Relaxed structures: Hf2TaNbC4

In Hf2TaNbC4, every Nb atom was replaced by V, Mo or W. Each began in the structure of Hf2TaNbC4, and the atoms and the lattice relaxed within its symmetry.

Hf2TaVC4 (I4/mmm), relaxed in PBEsol:
{"group": "I4/mmm", "cell": {"a": 4.467, "c": 8.885}, "sites": [["C", "4c", 0, 0.5, 0], ["C", "4e", 0, 0, 0.2507], ["Hf", "4d", 0, 0.5, 0.25], ["Ta", "2a", 0, 0, 0], ["V", "2b", 0, 0, 0.5]]}

Hf2TaMoC4 (I4/mmm), relaxed in PBEsol:
{"group": "I4/mmm", "cell": {"a": 4.491, "c": 8.961}, "sites": [["C", "4c", 0, 0.5, 0], ["C", "4e", 0, 0, 0.2457], ["Hf", "4d", 0, 0.5, 0.25], ["Mo", "2b", 0, 0, 0.5], ["Ta", "2a", 0, 0, 0]]}

Hf2TaWC4 (I4/mmm), relaxed in PBEsol:
{"group": "I4/mmm", "cell": {"a": 4.49, "c": 8.945}, "sites": [["C", "4c", 0, 0.5, 0], ["C", "4e", 0, 0, 0.2481], ["Hf", "4d", 0, 0.5, 0.25], ["Ta", "2a", 0, 0, 0], ["W", "2b", 0, 0, 0.5]]}

Hf2TaVC4 (I4/mmm), held on the lattice of Hf2TaNbC4, relaxed in r2SCAN:
{"group": "I4/mmm", "cell": {"a": 4.553, "c": 9.082}, "sites": [["C", "4c", 0, 0.5, 0], ["C", "4e", 0, 0, 0.248], ["Hf", "4d", 0, 0.5, 0.25], ["Ta", "2a", 0, 0, 0], ["V", "2b", 0, 0, 0.5]]}

Hf2TaVC4 (I4/mmm), held on the lattice of Hf2TaNbC4, relaxed in PBEsol:
{"group": "I4/mmm", "cell": {"a": 4.522, "c": 9.026}, "sites": [["C", "4c", 0, 0.5, 0], ["C", "4e", 0, 0, 0.2494], ["Hf", "4d", 0, 0.5, 0.25], ["Ta", "2a", 0, 0, 0], ["V", "2b", 0, 0, 0.5]]}
